Relaxed structures: MgZrSe2

Films of MgZrSe2 were cut with (10-10) or (11-20) faces. Each has the bulk's composition, and bare surfaces. Indices refer to the conventional cell of the ordered crystal (P63/mmc). The in-plane lattice was held at the bulk's, and all atoms relaxed.

The (10-10) surface of MgZrSe2 (P63/mmc), 9.6 Å film, relaxed in r2SCAN:
24
Lattice="3.7382 0 0 0 13.3977 0 0 0 21.5739" pbc="T T F"
Se 0 1.643 6.406
Se 0 5.056 6.406
Mg 1.869 0.157 7.465
Mg 1.869 6.542 7.465
Zr 1.869 3.349 7.609
Zr 1.869 10.048 7.959
Se 0 8.218 8.538
Se 0 11.879 8.538
Se 1.869 1.614 9.737
Se 1.869 5.085 9.737
Zr 0 10.048 10.699
Mg 0 0 10.787
Mg 0 6.699 10.787
Zr 0 3.349 10.875
Se 1.869 8.313 11.837
Se 1.869 11.784 11.837
Se 0 1.519 13.036
Se 0 5.18 13.036
Zr 1.869 3.349 13.615
Zr 1.869 10.048 13.965
Mg 1.869 6.856 14.109
Mg 1.869 13.241 14.109
Se 0 8.342 15.168
Se 0 11.754 15.168

The (10-10) surface of MgZrSe2 (P63/mmc), 9.6 Å film, relaxed in PBEsol:
24
Lattice="3.7126 0 0 0 13.2682 0 0 0 21.5739" pbc="T T F"
Se 0 1.647 6.422
Se 0 4.987 6.422
Mg 1.856 0.133 7.465
Mg 1.856 6.502 7.465
Zr 1.856 3.317 7.627
Zr 1.856 9.951 7.978
Se 0 8.157 8.579
Se 0 11.746 8.579
Se 1.856 1.61 9.732
Se 1.856 5.024 9.732
Zr 0 9.951 10.717
Mg 0 0 10.787
Mg 0 6.634 10.787
Zr 0 3.317 10.857
Se 1.856 8.244 11.841
Se 1.856 11.658 11.841
Se 0 1.522 12.995
Se 0 5.112 12.995
Zr 1.856 3.317 13.596
Zr 1.856 9.951 13.947
Mg 1.856 6.767 14.109
Mg 1.856 13.136 14.109
Se 0 8.281 15.152
Se 0 11.621 15.152

The (11-20) surface of MgZrSe2 (P63/mmc), 9.3 Å film, relaxed in r2SCAN:
40
Lattice="13.3977 0 0 0 6.4748 0 0 0 20.4252" pbc="T T F"
Se 8.119 1.174 6.126
Se 11.977 1.174 6.126
Se 1.42 5.301 6.126
Se 5.278 5.301 6.126
Mg 0 3.237 6.639
Mg 6.699 3.237 6.639
Zr 10.048 2.708 6.952
Zr 3.349 3.766 6.952
Mg 0 0 8.046
Mg 6.699 0 8.046
Se 1.638 2.092 8.331
Se 5.061 2.092 8.331
Se 8.337 4.382 8.331
Se 11.76 4.382 8.331
Zr 10.048 0.232 8.424
Zr 3.349 6.242 8.424
Se 8.165 1.046 10.213
Se 11.931 1.046 10.213
Zr 10.048 3.138 10.213
Mg 0 3.237 10.213
Mg 6.699 3.237 10.213
Zr 3.349 3.337 10.213
Se 1.466 5.429 10.213
Se 5.232 5.429 10.213
Zr 10.048 0.232 12.001
Zr 3.349 6.242 12.001
Se 1.638 2.092 12.094
Se 5.061 2.092 12.094
Se 8.337 4.382 12.094
Se 11.76 4.382 12.094
Mg 0 0 12.379
Mg 6.699 0 12.379
Zr 10.048 2.708 13.473
Zr 3.349 3.766 13.473
Mg 0 3.237 13.787
Mg 6.699 3.237 13.787
Se 8.119 1.174 14.299
Se 11.977 1.174 14.299
Se 1.42 5.301 14.299
Se 5.278 5.301 14.299

The (11-20) surface of MgZrSe2 (P63/mmc), 9.3 Å film, relaxed in PBEsol:
40
Lattice="13.2682 0 0 0 6.4305 0 0 0 20.4252" pbc="T T F"
Se 8.123 1.149 6.236
Se 11.779 1.149 6.236
Se 1.489 5.281 6.236
Se 5.145 5.281 6.236
Mg 0 3.215 6.714
Mg 6.634 3.215 6.714
Zr 9.951 2.869 6.983
Zr 3.317 3.561 6.983
Mg 0 0 8.093
Mg 6.634 0 8.093
Zr 9.951 0.231 8.353
Se 1.623 2.047 8.408
Se 5.012 2.047 8.408
Se 8.257 4.384 8.408
Se 11.646 4.384 8.408
Zr 3.317 6.2 8.353
Se 8.142 1.035 10.213
Se 11.76 1.035 10.213
Zr 9.951 3.11 10.213
Mg 0 3.215 10.213
Mg 6.634 3.215 10.213
Zr 3.317 3.32 10.213
Se 1.508 5.395 10.213
Se 5.126 5.395 10.213
Se 1.623 2.047 12.017
Se 5.012 2.047 12.017
Se 8.257 4.384 12.017
Se 11.646 4.384 12.017
Zr 9.951 0.231 12.072
Zr 3.317 6.2 12.072
Mg 0 0 12.332
Mg 6.634 0 12.332
Zr 9.951 2.869 13.442
Zr 3.317 3.561 13.442
Mg 0 3.215 13.712
Mg 6.634 3.215 13.712
Se 8.123 1.149 14.189
Se 11.779 1.149 14.189
Se 1.489 5.281 14.189
Se 5.145 5.281 14.189
